Relaxed structures: SrHfO3

In SrHfO3, every Hf atom was replaced by Ti or Zr. Each began in the structure of SrHfO3, and the atoms and the lattice relaxed within its symmetry.

SrTiO3 (Pm-3m), held on the lattice of SrHfO3, relaxed in PBE (VASP):
{"group": "Pm-3m", "cell": {"a": 4.139}, "sites": [["O", "3d", 0, 0, 0.5], ["Sr", "1b", 0.5, 0.5, 0.5], ["Ti", "1a", 0, 0, 0]]}
